Relaxed structures: Ag5Pb2O6

In Ag5Pb2O6, one Ag atom in 10 (3-fold site) was replaced by Fe, Cd or Bi. All runs used one cell of 26 atoms, in which the atoms and the lattice relaxed.

Ag5Pb2O6 (P-31m), relaxed in r2SCAN:
{"group": "P-31m", "cell": {"a": 5.948, "c": 6.468}, "sites": [["Ag", "2e", 0, 0, 0.2751], ["Ag", "3g", 0, 0.5, 0.5], ["O", "6k", 0, 0.3782, 0.8085], ["Pb", "2c", "1/3", "2/3", 0]]}

Fe substituting for Ag (3-fold site) in Ag5Pb2O6 (P-31m), 1 in 10, spin-polarized, relaxed in r2SCAN:
{"group": "P3", "cell": {"a": 5.982, "c": 12.762}, "sites": [["Ag", "1b", "1/3", "2/3", 0.2082], ["Ag", "1b", "1/3", "2/3", 0.4948], ["Ag", "1b", "1/3", "2/3", 0.7254], ["Ag", "3d", 0.3274, 0.2116, 0.1117], ["Ag", "3d", 0.3331, 0.1766, 0.6105], ["Fe", "1b", "1/3", "2/3", 0.9796], ["O", "3d", 0.0695, 0.7429, 0.9616], ["O", "3d", 0.3275, 0.0475, 0.7644], ["O", "3d", 0.3347, 0.2914, 0.454], ["O", "3d", 0.3367, 0.05, 0.2604], ["Pb", "1a", 0, 0, 0.3577], ["Pb", "1a", 0, 0, 0.8556], ["Pb", "1c", "2/3", "1/3", 0.358], ["Pb", "1c", "2/3", "1/3", 0.8716]]}

Fe substituting for Ag (3-fold site) in Ag5Pb2O6 (P-31m), 1 in 10, spin-polarized, relaxed in PBEsol:
{"group": "P3", "cell": {"a": 5.934, "c": 12.735}, "sites": [["Ag", "1b", "1/3", "2/3", 0.2042], ["Ag", "1b", "1/3", "2/3", 0.5004], ["Ag", "1b", "1/3", "2/3", 0.7232], ["Ag", "3d", 0.3281, 0.2116, 0.112], ["Ag", "3d", 0.3331, 0.1728, 0.6097], ["Fe", "1b", "1/3", "2/3", 0.9871], ["O", "3d", 0.0641, 0.7304, 0.9629], ["O", "3d", 0.3296, 0.0433, 0.762], ["O", "3d", 0.3345, 0.2945, 0.4553], ["O", "3d", 0.3365, 0.0477, 0.2592], ["Pb", "1a", 0, 0, 0.3578], ["Pb", "1a", 0, 0, 0.8545], ["Pb", "1c", "2/3", "1/3", 0.3582], ["Pb", "1c", "2/3", "1/3", 0.8703]]}

Cd substituting for Ag (3-fold site) in Ag5Pb2O6 (P-31m), 1 in 10, relaxed in r2SCAN:
{"group": "P31m", "cell": {"a": 5.958, "c": 12.983}, "sites": [["Ag", "1a", 0, 0, 0.2117], ["Ag", "1a", 0, 0, 0.4919], ["Ag", "1a", 0, 0, 0.7136], ["Ag", "3c", 0, 0.4951, 0.61], ["Ag", "3c", 0, 0.5165, 0.1136], ["Cd", "1a", 0, 0, 0.9918], ["O", "3c", 0, 0.3745, 0.7642], ["O", "3c", 0, 0.3777, 0.2654], ["O", "3c", 0, 0.6206, 0.457], ["O", "3c", 0, 0.636, 0.9569], ["Pb", "2b", "1/3", "2/3", 0.361], ["Pb", "2b", "1/3", "2/3", 0.8582]]}

Cd substituting for Ag (3-fold site) in Ag5Pb2O6 (P-31m), 1 in 10, relaxed in PBEsol:
{"group": "P31m", "cell": {"a": 5.929, "c": 12.9}, "sites": [["Ag", "1a", 0, 0, 0.2115], ["Ag", "1a", 0, 0, 0.495], ["Ag", "1a", 0, 0, 0.7129], ["Ag", "3c", 0, 0.4958, 0.6097], ["Ag", "3c", 0, 0.5146, 0.1135], ["Cd", "1a", 0, 0, 0.9934], ["O", "3c", 0, 0.3719, 0.7625], ["O", "3c", 0, 0.3745, 0.2636], ["O", "3c", 0, 0.6241, 0.458], ["O", "3c", 0, 0.636, 0.9587], ["Pb", "2b", "1/3", "2/3", 0.3609], ["Pb", "2b", "1/3", "2/3", 0.858]]}

Bi substituting for Ag (3-fold site) in Ag5Pb2O6 (P-31m), 1 in 10, relaxed in r2SCAN:
{"group": "P31m", "cell": {"a": 6.063, "c": 13.098}, "sites": [["Ag", "1a", 0, 0, 0.2747], ["Ag", "1a", 0, 0, 0.4999], ["Ag", "1a", 0, 0, 0.7194], ["Ag", "3c", 0, 0.4949, 0.5985], ["Ag", "3c", 0, 0.5106, 0.1123], ["Bi", "1a", 0, 0, 0.0374], ["O", "3c", 0, 0.3713, 0.7462], ["O", "3c", 0, 0.3805, 0.2632], ["O", "3c", 0, 0.6262, 0.4473], ["O", "3c", 0, 0.6835, 0.9704], ["Pb", "2b", "1/3", "2/3", 0.3569], ["Pb", "2b", "1/3", "2/3", 0.8448]]}

Bi substituting for Ag (3-fold site) in Ag5Pb2O6 (P-31m), 1 in 10, relaxed in PBEsol:
{"group": "P31m", "cell": {"a": 6.027, "c": 12.975}, "sites": [["Ag", "1a", 0, 0, 0.2684], ["Ag", "1a", 0, 0, 0.4958], ["Ag", "1a", 0, 0, 0.7141], ["Ag", "3c", 0, 0.4944, 0.6005], ["Ag", "3c", 0, 0.5109, 0.1125], ["Bi", "1a", 0, 0, 0.0356], ["O", "3c", 0, 0.3676, 0.7479], ["O", "3c", 0, 0.3771, 0.2617], ["O", "3c", 0, 0.6276, 0.4506], ["O", "3c", 0, 0.6745, 0.9685], ["Pb", "2b", "1/3", "2/3", 0.358], ["Pb", "2b", "1/3", "2/3", 0.8467]]}
